Relaxed structures: Sr2IrNi

In Sr2IrNi, one Ir atom in 7 was replaced by Ru, Rh or Pd. All runs used one cell of 28 atoms, in which the atoms and the lattice relaxed.

Sr2IrNi (R3m), relaxed in HSE06:
{"group": "R3m", "cell": {"a": 4.2, "c": 24.289}, "sites": [["Ir", "3a", 0, 0, 0.2512], ["Ni", "3a", 0, 0, 0.5846], ["Sr", "3a", 0, 0, 0.8381], ["Sr", "3a", 0, 0, 0.9977]]}

Sr2IrNi (R3m), relaxed in HSEsol:
{"group": "R3m", "cell": {"a": 4.157, "c": 24.018}, "sites": [["Ir", "3a", 0, 0, 0.7488], ["Ni", "3a", 0, 0, 0.4154], ["Sr", "3a", 0, 0, 0.0023], ["Sr", "3a", 0, 0, 0.1619]]}

Ru substituting for Ir in Sr2IrNi (R3m), 1 in 7, spin-polarized, relaxed in r2SCAN:
{"group": "R3", "cell": {"a": 11.051, "c": 24.322}, "sites": [["Ir", "9b", 0.0496, 0.2402, 0.4157], ["Ir", "9b", 0.1422, 0.7159, 0.7487], ["Ni", "3a", 0, 0, 0.4156], ["Ni", "9b", 0.0483, 0.2387, 0.0817], ["Ni", "9b", 0.1477, 0.713, 0.4155], ["Ru", "3a", 0, 0, 0.7493], ["Sr", "3a", 0, 0, 0.001], ["Sr", "3a", 0, 0, 0.163], ["Sr", "9b", 0.0484, 0.2418, 0.6662], ["Sr", "9b", 0.0486, 0.2425, 0.8316], ["Sr", "9b", 0.1437, 0.7152, 0.1634], ["Sr", "9b", 0.1441, 0.7142, 0.0007]]}

Ru substituting for Ir in Sr2IrNi (R3m), 1 in 7, spin-polarized, relaxed in PBEsol:
{"group": "R3", "cell": {"a": 10.97, "c": 23.863}, "sites": [["Ir", "9b", 0.0493, 0.2399, 0.4156], ["Ir", "9b", 0.1426, 0.7162, 0.7488], ["Ni", "3a", 0, 0, 0.4155], ["Ni", "9b", 0.0489, 0.2385, 0.0819], ["Ni", "9b", 0.1468, 0.7133, 0.4154], ["Ru", "3a", 0, 0, 0.7489], ["Sr", "3a", 0, 0, 0.0005], ["Sr", "3a", 0, 0, 0.1636], ["Sr", "9b", 0.0479, 0.2405, 0.6659], ["Sr", "9b", 0.0482, 0.2407, 0.8317], ["Sr", "9b", 0.1428, 0.7143, 0.1638], ["Sr", "9b", 0.1431, 0.714, 0.0004]]}

Rh substituting for Ir in Sr2IrNi (R3m), 1 in 7, relaxed in r2SCAN:
{"group": "R3", "cell": {"a": 11.059, "c": 24.39}, "sites": [["Ir", "9b", 0.0476, 0.8095, 0.9178], ["Ir", "9b", 0.1423, 0.4286, 0.2511], ["Ni", "3a", 0, 0, 0.5847], ["Ni", "9b", 0.0483, 0.8071, 0.2513], ["Ni", "9b", 0.1426, 0.4289, 0.5847], ["Rh", "3a", 0, 0, 0.2511], ["Sr", "3a", 0, 0, 0.8367], ["Sr", "3a", 0, 0, 0.9992], ["Sr", "9b", 0.0477, 0.8096, 0.6658], ["Sr", "9b", 0.0477, 0.8096, 0.5033], ["Sr", "9b", 0.143, 0.4287, 0.837], ["Sr", "9b", 0.143, 0.4287, 0.9988]]}

Rh substituting for Ir in Sr2IrNi (R3m), 1 in 7, relaxed in PBEsol:
{"group": "R3", "cell": {"a": 10.994, "c": 23.817}, "sites": [["Ir", "9b", 0.0476, 0.8096, 0.9178], ["Ir", "9b", 0.1426, 0.4286, 0.2511], ["Ni", "3a", 0, 0, 0.5846], ["Ni", "9b", 0.0481, 0.8077, 0.2513], ["Ni", "9b", 0.1428, 0.4287, 0.5847], ["Rh", "3a", 0, 0, 0.2511], ["Sr", "3a", 0, 0, 0.8362], ["Sr", "3a", 0, 0, 0.9997], ["Sr", "9b", 0.0476, 0.8097, 0.6664], ["Sr", "9b", 0.0478, 0.8095, 0.5028], ["Sr", "9b", 0.1429, 0.4286, 0.8364], ["Sr", "9b", 0.143, 0.4288, 0.9994]]}

Rh substituting for Ir in Sr2IrNi (R3m), 1 in 7, relaxed in HSE06:
{"group": "R3", "cell": {"a": 11.121, "c": 24.264}, "sites": [["Ir", "9b", 0.048, 0.81, 0.9179], ["Ir", "9b", 0.1412, 0.4287, 0.2511], ["Ni", "3a", 0, 0, 0.5844], ["Ni", "9b", 0.0486, 0.8058, 0.2513], ["Ni", "9b", 0.1424, 0.429, 0.5847], ["Rh", "3a", 0, 0, 0.2511], ["Sr", "3a", 0, 0, 0.838], ["Sr", "3a", 0, 0, 0.9979], ["Sr", "9b", 0.0473, 0.8097, 0.6644], ["Sr", "9b", 0.0474, 0.809, 0.5047], ["Sr", "9b", 0.1432, 0.4291, 0.8384], ["Sr", "9b", 0.1434, 0.4294, 0.9974]]}

Rh substituting for Ir in Sr2IrNi (R3m), 1 in 7, relaxed in HSEsol:
{"group": "R3", "cell": {"a": 11.006, "c": 23.991}, "sites": [["Ir", "9b", 0.0481, 0.8101, 0.9178], ["Ir", "9b", 0.1414, 0.4286, 0.2512], ["Ni", "3a", 0, 0, 0.5847], ["Ni", "9b", 0.0485, 0.8064, 0.2513], ["Ni", "9b", 0.1425, 0.4289, 0.5846], ["Rh", "3a", 0, 0, 0.2511], ["Sr", "3a", 0, 0, 0.8379], ["Sr", "3a", 0, 0, 0.9979], ["Sr", "9b", 0.0473, 0.8094, 0.5046], ["Sr", "9b", 0.0474, 0.8094, 0.6645], ["Sr", "9b", 0.1433, 0.4292, 0.9974], ["Sr", "9b", 0.1434, 0.4293, 0.8384]]}

Pd substituting for Ir in Sr2IrNi (R3m), 1 in 7, relaxed in r2SCAN (doubtful: two programs disagree under PBEsol):
{"group": "R3", "cell": {"a": 11.087, "c": 24.325}, "sites": [["Ir", "9b", 0.046, 0.2375, 0.4156], ["Ir", "9b", 0.143, 0.7135, 0.7488], ["Ni", "3a", 0, 0, 0.4154], ["Ni", "9b", 0.0455, 0.2374, 0.082], ["Ni", "9b", 0.1361, 0.7163, 0.4153], ["Pd", "3a", 0, 0, 0.7488], ["Sr", "3a", 0, 0, 0.0005], ["Sr", "3a", 0, 0, 0.1635], ["Sr", "9b", 0.0484, 0.2407, 0.6678], ["Sr", "9b", 0.0484, 0.2407, 0.8297], ["Sr", "9b", 0.1435, 0.7147, 0.1639], ["Sr", "9b", 0.1437, 0.7147, 0.0005]]}

Pd substituting for Ir in Sr2IrNi (R3m), 1 in 7, relaxed in PBEsol (doubtful: two programs disagree under PBEsol):
{"group": "R3", "cell": {"a": 11.015, "c": 23.777}, "sites": [["Ir", "9b", 0.0464, 0.2376, 0.4156], ["Ir", "9b", 0.1429, 0.7134, 0.7488], ["Ni", "3a", 0, 0, 0.4154], ["Ni", "9b", 0.046, 0.2375, 0.082], ["Ni", "9b", 0.1374, 0.7159, 0.4153], ["Pd", "3a", 0, 0, 0.7488], ["Sr", "3a", 0, 0, 0.1641], ["Sr", "3a", 0, 0, 0.9999], ["Sr", "9b", 0.0484, 0.2409, 0.6671], ["Sr", "9b", 0.0484, 0.2409, 0.8304], ["Sr", "9b", 0.1434, 0.7147, 0.1645], ["Sr", "9b", 0.1436, 0.7146, 0.9999]]}

Pd substituting for Ir in Sr2IrNi (R3m), 1 in 7, relaxed in HSE06:
{"group": "R3", "cell": {"a": 11.144, "c": 24.184}, "sites": [["Ir", "9b", 0.0447, 0.2374, 0.4156], ["Ir", "9b", 0.1443, 0.7144, 0.7488], ["Ni", "3a", 0, 0, 0.4154], ["Ni", "9b", 0.0451, 0.2376, 0.082], ["Ni", "9b", 0.1344, 0.7166, 0.4154], ["Pd", "3a", 0, 0, 0.7488], ["Sr", "3a", 0, 0, 0.0013], ["Sr", "3a", 0, 0, 0.1627], ["Sr", "9b", 0.0482, 0.241, 0.6686], ["Sr", "9b", 0.0483, 0.2411, 0.8289], ["Sr", "9b", 0.1436, 0.7145, 0.0014], ["Sr", "9b", 0.1436, 0.7147, 0.1629]]}

Pd substituting for Ir in Sr2IrNi (R3m), 1 in 7, relaxed in HSEsol:
{"group": "R3", "cell": {"a": 11.027, "c": 23.919}, "sites": [["Ir", "9b", 0.0476, 0.8107, 0.9179], ["Ir", "9b", 0.1409, 0.4291, 0.2511], ["Ni", "3a", 0, 0, 0.5846], ["Ni", "9b", 0.0496, 0.8021, 0.2513], ["Ni", "9b", 0.1412, 0.4291, 0.5847], ["Pd", "3a", 0, 0, 0.2512], ["Sr", "3a", 0, 0, 0.8373], ["Sr", "3a", 0, 0, 0.9987], ["Sr", "9b", 0.0479, 0.8102, 0.6652], ["Sr", "9b", 0.0479, 0.8101, 0.5038], ["Sr", "9b", 0.1406, 0.4258, 0.998], ["Sr", "9b", 0.1407, 0.4258, 0.8378]]}
